Crystal record: Pt4S5Te3 (P3m1)

Pt4S5Te3 was built from Sn4S5Te3 (P3m1; itself made from SnS2 by substitution) by replacing Sn by Ti, then replacing Ti by Pt.

The geometry is from r2SCAN+rVV10 (our DFT code, 500 eV cutoff) under symmetry constraints. Single-point runs followed with the hybrid HSE06 (our DFT code). Values from rVV10 (our DFT code) and LDA (VASP) follow a separate relaxation.

Computing times, on virtual CPUs of a shared AMD EPYC server
Method | k-points | One run
r2SCAN+rVV10 (our DFT code) | 10×10×1 | 65 s on 1 CPU
rVV10 (our DFT code) | 10×10×1 | 46 s on 1 CPU
LDA (VASP) | 10×10×1 | not given
r2SCAN (our DFT code) | 10×10×1 | 46 s on 1 CPU
MVS (VASP) | 10×10×1 | not given
HSE06 (our DFT code) | 10×10×1 | 73 s on 6 CPUs
One run is the wall time to compute the 12-atom cell from scratch, at fixed geometry with those k-points, plus any analysis of its bands, orbitals and charges, which differs between methods.

The formation energy's elemental references include the S8 molecule. HSE06 tends to make a metal's bands too wide and its moments too large, so a GGA is often nearer to measurement. The density of states is a broadened average over interpolated bands, and can be 20% or more from the value at the Fermi level itself.

The crystal is trigonal (P3m1). Its primitive cell in POSCAR format:
Pt4S5Te3
1.0
1.8433 0 3.1927
1.8433 0 -3.1927
0 22.4404 0
S Pt Te
5 4 3
Direct
0.6667 0.3333 0.3845
0 0 0.281
0.3333 0.6667 0.6089
0 0 0.5057
0 0 0.7275
0.3333 0.6667 0.3328
0.6667 0.3333 0.0736
0.3333 0.6667 0.7826
0.6667 0.3333 0.5573
0.3333 0.6667 0.1437
0 0 0.0031
0.6667 0.3333 0.8493

At 0 K, r2SCAN+rVV10 finds no imaginary vibration at the zone centre.

Property | Method and value
Formation energy (eV/atom) | r2SCAN+rVV10 gives −0.391, rVV10 gives −0.334, LDA gives −0.392
Volume per atom (Å³) | r2SCAN+rVV10 gives 22.01, rVV10 gives 22.67, LDA gives 20.56
Bulk modulus (GPa) | rVV10 gives 44
Density of states within 0.4 eV of E_F (states/eV per atom) | r2SCAN+rVV10 gives 0.21, HSE06 gives 0.15, rVV10 gives 0.28, LDA gives 0.28
Shear modulus (GPa) | rVV10 gives 20
Highest phonon at Γ (cm⁻¹) | r2SCAN+rVV10 gives 327, rVV10 gives 302

It has no band gap in r2SCAN+rVV10, and the states at the Fermi level are mainly Te p and Pt d. It has none in HSE06 either.